Orthorhombic CaZnHf2O6 from first principles

CaZnHf2O6 was built from CaTiO3 (Imma) by replacing 50% of the Ca by Sr in an ordered pattern, then replacing Ti by Hf, then replacing Sr by Zn.

We optimised the atoms and lattice with plane-wave r2SCAN in our DFT code, keeping the symmetry. We then ran G0W0@PBEsol (VASP) on the result. For comparison we relaxed it with PBEsol (our DFT code).

Computing times, on virtual CPUs of a shared AMD EPYC server
Method | k-points | One run
r2SCAN (our DFT code) | 6×6×6 | 64 s on 1 CPU
PBEsol (our DFT code) | 6×6×6 | 38 s on 1 CPU
r2SCAN+D3(BJ)-ATM (our DFT code) | 6×6×6 | 43 s on 1 CPU
MS0 (VASP) | 6×6×6 | not given
DD-PBE0 (VASP) | 3×3×3 | not given
HSE06 (VASP) | 3×3×3 | not given
G0W0@PBEsol (VASP) | 3×3×3 | not given
evGW0@r2SCAN (VASP) | 3×3×3 | not given
G0W0+BSE (VASP) | 5×5×5 | not given
One run is the wall time to compute the 10-atom cell from scratch, at fixed geometry with those k-points, plus any analysis of its bands, orbitals and charges, which differs between methods. One run of DD-PBE0 (VASP) leaves out the run for its permittivity. Semilocal runs correct the energies, forces and stresses of HSE06 (VASP) for a coarse k-mesh, and a single run's time leaves them out. The time of a method with +BSE in its name includes its semilocal bands and screening, but not the run whose gap it borrows.

A machine-learned potential finds that this structure, once disturbed, distorts and gains at least 23 meV per atom. The G0W0@PBEsol gap is rough, as its basis and k-mesh aren't fully converged. A static permittivity above about 25 can be sensitive to the pseudopotential for Hf. Programs then differ by 10 to 40%, and two that agree can share an error.

The crystal is orthorhombic (Imm2). Its primitive cell in POSCAR format:
CaZnHf2O6
1.0
-2.8781 3.9141 2.7097
2.8781 -3.9141 2.7097
2.8781 3.9141 -2.7097
O Zn Ca Hf
6 1 1 2
Direct
0.5785 0.8285 0.75
0.3682 0.1182 0.25
0.8426 0.5027 0.8104
0.1923 0.5027 0.1602
0.1923 0.0321 0.6896
0.8426 0.0321 0.3398
0.2085 0.4585 0.75
0.7761 0.5261 0.25
0.4985 0.9995 0.499
0.0004 0.9995 0.001

Property | r2SCAN | G0W0@PBEsol | PBEsol
Band gap (eV) | 3.95 | 4.78 | 3.29
Formation energy (eV/atom) | −3.185 | n/a | −2.970
Volume per atom (Å³) | 12.21 | n/a | 12.11
Mean static permittivity | 30.9 | n/a | 32.4

In r2SCAN the gap is direct; the valence edge is mainly O p. The self-consistent evGW0@r2SCAN in the program VASP gives a band gap of 5.22 eV. Excitons were added by the Bethe-Salpeter equation (G0W0+BSE, in VASP), on PBEsol bands moved rigidly to the gap of G0W0@PBEsol. The equation's k-mesh and limited bands can put its refractive index 5% off, or 10% near the absorption edge. Too narrow a borrowed gap puts the excitons too low by as much, and an index too high. In G0W0+BSE, the mean refractive index at 589 nm is 2.21.

At 0 K, r2SCAN finds it unstable, with imaginary vibration at the zone centre (down to 75i cm⁻¹).